Relaxed structures: Pb2MoO5

The amount of W in Pb2MoO5 was varied, by putting it in place of one Mo atom in cells of 48 and 32 atoms. In each cell the atoms and the lattice relaxed.

Pb2MoO5 (C2/m), relaxed in r2SCAN+SOC (our DFT code):
{"group": "C2/m", "cell": {"a": 14.275, "b": 5.807, "c": 7.352, "beta": 113.68}, "sites": [["Mo", "4i", 0.1683, 0.5, 0.6615], ["O", "4g", 0, 0.2471, 0], ["O", "4i", 0.0897, 0.5, 0.4008], ["O", "4i", 0.2012, 0, 0.3003], ["O", "8j", 0.144, 0.2572, 0.7797], ["Pb", "4i", 0.0124, 0, 0.255], ["Pb", "4i", 0.1359, 0.5, 0.115]]}

Pb2MoO5 (C2/m), relaxed in LC-ωPBE (our DFT code):
{"group": "C2/m", "cell": {"a": 14.342, "b": 5.808, "c": 7.38, "beta": 113.54}, "sites": [["Mo", "4i", 0.1702, 0.5, 0.6576], ["O", "4g", 0, 0.2471, 0], ["O", "4i", 0.0966, 0.5, 0.3993], ["O", "4i", 0.2, 0, 0.2949], ["O", "8j", 0.143, 0.261, 0.7687], ["Pb", "4i", 0.0146, 0, 0.2526], ["Pb", "4i", 0.1337, 0.5, 0.108]]}

Pb2MoO5 (C2/m), relaxed in optB88-vdW (CP2K):
{"group": "C2/m", "cell": {"a": 14.305, "b": 5.91, "c": 7.427, "beta": 113.73}, "sites": [["Mo", "4i", 0.1695, 0.5, 0.6565], ["O", "4g", 0, 0.2462, 0], ["O", "4i", 0.0844, 0.5, 0.3996], ["O", "4i", 0.2012, 0, 0.3199], ["O", "8j", 0.1505, 0.2581, 0.7813], ["Pb", "4i", 0.0102, 0, 0.2535], ["Pb", "4i", 0.1379, 0.5, 0.1144]]}

W substituting for Mo in Pb2MoO5 (C2/m), 16.7% W, relaxed in r2SCAN (our DFT code):
48
Lattice="4.1622 -2.9141 6.7741 -2.975 5.8182 6.7325 -7.1347 -8.7301 -0.0341" pbc="T T T"
Pb -5.537 -5.811 0.739
O -2.712 -4.313 1.465
O -2.73 -1.494 1.479
Pb -0.579 0 1.718
O -5.174 -8.737 2.02
Mo -3.414 -2.911 2.272
O -7.047 -5.821 2.675
O 0.087 -2.909 2.71
O -3.053 -2.913 4.024
Mo -6.69 -5.823 4.427
Mo 0.443 -2.911 4.463
O -4.939 -5.82 4.675
O -4.942 0.001 4.669
Pb -2.392 -5.823 5.025
Pb -2.396 -0.002 5.017
O -7.39 -4.417 5.23
O -0.244 -4.326 5.257
O -0.26 -1.507 5.265
O -0.248 1.493 5.255
Pb -4.566 -2.917 5.948
Pb -4.579 -8.738 5.976
O -2.973 -10.206 6.743
O -2.978 -7.26 6.739
O -2.969 -4.384 6.736
O -2.974 -1.44 6.733
O -2.977 1.435 6.731
O -2.98 4.378 6.736
Pb -1.374 -2.907 7.512
Pb -1.378 2.905 7.506
O -5.696 -7.321 8.221
O -5.679 -4.327 8.202
O -5.691 -1.49 8.213
O 1.443 -1.409 8.246
Pb -3.558 -0.001 8.45
Pb -3.555 -5.82 8.456
O -1.003 -5.835 8.799
O -1.007 -0.005 8.794
W -6.387 -2.914 9.008
Mo 0.744 -0.003 9.048
O -2.892 -2.914 9.447
O -6.04 -2.917 10.771
O 1.098 -0.008 10.801
Mo -2.532 -2.917 11.199
O -0.781 2.917 11.445
Pb -5.369 -5.83 11.762
O -3.222 -4.331 11.994
O -3.229 -1.51 12.004
Pb -0.417 -0.01 12.732

W substituting for Mo in Pb2MoO5 (C2/m), 25% W, relaxed in HSE06 (our DFT code):
32
Lattice="-7.1687 -2.9341 -0.0843 -4.229 2.946 -6.9475 2.9422 -5.8629 -6.8474" pbc="T T T"
O -4.03 -4.432 -12.194
Pb -1.844 -2.912 -12.079
O -6.491 -5.876 -11.841
W -4.76 -5.857 -11.455
O -8.172 -2.924 -11.122
O -4.505 -5.862 -9.682
Mo -7.919 -2.926 -9.362
O -6.2 -2.924 -8.989
Pb -3.679 -2.93 -8.651
O -8.661 -1.531 -8.616
O -1.493 -4.469 -8.525
O -1.486 -1.394 -8.542
Pb -5.841 -5.866 -7.663
Pb -5.838 0.005 -7.692
O -4.226 -7.341 -6.933
O -4.234 -4.378 -6.933
O -4.228 -1.471 -6.944
O -4.235 1.491 -6.945
Pb -2.62 -5.85 -6.199
Pb -2.625 0.013 -6.204
O -6.94 -1.394 -5.365
O -6.969 -4.451 -5.33
O 0.21 -4.312 -5.271
Pb -4.785 -2.916 -5.22
O -2.251 -2.927 -4.891
Mo -0.533 -2.923 -4.516
O -3.957 0.002 -4.184
O -0.278 -2.937 -2.756
Mo -3.692 0.002 -2.425
O -1.97 0.013 -2.062
Pb -6.617 -2.938 -1.793
O -4.419 -1.402 -1.683

W substituting for Mo in Pb2MoO5 (C2/m), 25% W, relaxed in PBEsol (our DFT code):
32
Lattice="-7.078 -2.8939 -0.0731 -4.1664 2.9061 -6.7966 2.9175 -5.7902 -6.7127" pbc="T T T"
O -3.963 -4.353 -12.051
Pb -1.839 -2.881 -11.795
O -6.405 -5.802 -11.504
W -4.644 -5.784 -11.244
O -4.276 -5.784 -9.483
O -4.276 0.009 -9.5
Mo -7.845 -2.886 -9.127
O -6.094 -2.878 -8.875
Pb -3.577 -2.893 -8.503
O -8.541 -1.482 -8.313
O -1.45 -1.409 -8.252
O -1.46 -4.383 -8.236
Pb -5.771 0 -7.569
Pb -5.775 -5.791 -7.543
O -4.159 -7.253 -6.787
O -4.168 -4.318 -6.787
O -4.162 -1.459 -6.795
O -4.173 1.474 -6.795
Pb -2.555 -5.777 -6.028
Pb -2.561 0.012 -6.03
O -6.872 -4.368 -5.328
O 0.212 -4.293 -5.272
O -6.854 -1.408 -5.349
Pb -4.75 -2.885 -5.074
O -2.23 -2.891 -4.702
Mo -0.479 -2.889 -4.453
O -4.042 -5.789 -4.081
O -4.06 0.005 -4.088
Mo -3.683 0.003 -2.34
O -1.931 0.015 -2.099
Pb -6.491 -2.897 -1.783
O -4.361 -1.413 -1.533

W substituting for Mo in Pb2MoO5 (C2/m), 25% W, relaxed in r2SCAN (our DFT code):
32
Lattice="-7.1317 -2.9097 -0.0387 -4.1618 2.9134 -6.7784 2.9713 -5.8191 -6.7358" pbc="T T T"
O -3.911 -4.395 -12.039
Pb -1.776 -2.905 -11.799
O -6.364 -5.826 -11.504
W -4.604 -5.818 -11.239
O -4.251 -5.818 -9.477
O -4.246 0.002 -9.488
Mo -7.877 -2.907 -9.09
O -6.125 -2.907 -8.838
Pb -3.58 -2.91 -8.488
O -8.572 -1.501 -8.286
O -1.437 -1.41 -8.255
O -1.441 -4.413 -8.246
Pb -5.76 0.001 -7.562
Pb -5.766 -5.82 -7.541
O -4.16 -7.29 -6.774
O -4.165 -4.344 -6.774
O -4.162 -1.47 -6.779
O -4.164 1.474 -6.778
Pb -2.562 -5.812 -6.003
Pb -2.564 0.001 -6.004
O -6.881 -4.405 -5.298
O 0.25 -4.312 -5.267
O -6.87 -1.416 -5.307
Pb -4.748 -2.905 -5.059
O -2.194 -2.905 -4.715
Mo -0.443 -2.906 -4.462
O -4.071 -5.817 -4.064
O -4.08 0.003 -4.067
Mo -3.716 0.001 -2.315
O -1.964 0.008 -2.068
Pb -6.547 -2.911 -1.748
O -4.403 -1.411 -1.516

W substituting for Mo in Pb2MoO5 (C2/m), 25% W, relaxed in r2SCAN+SOC (our DFT code):
32
Lattice="-7.1396 -2.9056 -0.0335 -4.1593 2.9039 -6.7587 2.9799 -5.8119 -6.7276" pbc="T T T"
O -3.889 -4.395 -12.017
Pb -1.766 -2.91 -11.771
O -6.346 -5.82 -11.497
W -4.59 -5.815 -11.222
O -4.246 -5.813 -9.458
O -4.24 -0.003 -9.463
Mo -7.887 -2.907 -9.057
O -6.137 -2.91 -8.797
Pb -3.576 -2.907 -8.472
O -8.584 -1.498 -8.262
O -1.446 -4.404 -8.231
O -1.446 -1.412 -8.232
Pb -5.752 -0.002 -7.553
Pb -5.76 -5.813 -7.535
O -4.161 -7.281 -6.759
O -4.163 -4.342 -6.759
O -4.162 -1.472 -6.76
O -4.161 1.466 -6.76
Pb -2.568 -5.808 -5.978
Pb -2.568 -0.006 -5.976
O -6.87 -4.401 -5.288
O 0.266 -4.313 -5.257
O -6.862 -1.422 -5.288
Pb -4.749 -2.907 -5.042
O -2.178 -2.901 -4.722
Mo -0.43 -2.904 -4.461
O -4.074 -5.809 -4.055
O -4.081 0 -4.055
Mo -3.727 0 -2.299
O -1.977 0.004 -2.043
Pb -6.553 -2.905 -1.742
O -4.422 -1.411 -1.504

W substituting for Mo in Pb2MoO5 (C2/m), 25% W, relaxed in LC-ωPBE (our DFT code):
32
Lattice="-7.1712 -2.9082 -0.0448 -4.1893 2.9088 -6.8051 2.9816 -5.815 -6.7588" pbc="T T T"
O -3.938 -4.409 -12.022
Pb -1.763 -2.909 -11.857
O -6.398 -5.825 -11.61
W -4.664 -5.817 -11.267
O -4.383 -5.814 -9.503
O -4.378 0 -9.515
Mo -7.898 -2.908 -9.147
O -6.177 -2.909 -8.821
Pb -3.644 -2.908 -8.505
O -1.45 -4.43 -8.35
O -8.619 -1.521 -8.394
O -1.447 -1.39 -8.356
Pb -5.782 -0.001 -7.559
Pb -5.79 -5.817 -7.535
O -4.194 -7.285 -6.802
O -4.195 -4.343 -6.801
O -4.192 -1.47 -6.805
O -4.192 1.469 -6.806
Pb -2.602 -5.81 -6.062
Pb -2.601 -0.003 -6.061
O -6.924 -4.423 -5.251
O -6.907 -1.404 -5.263
O 0.241 -4.29 -5.214
Pb -4.748 -2.904 -5.094
O -2.196 -2.898 -4.787
Mo -0.477 -2.903 -4.459
O -3.995 -5.814 -4.091
O -4.004 0.002 -4.093
Mo -3.709 0 -2.345
O -1.987 0.006 -2.025
Pb -6.622 -2.91 -1.742
O -4.424 -1.39 -1.595
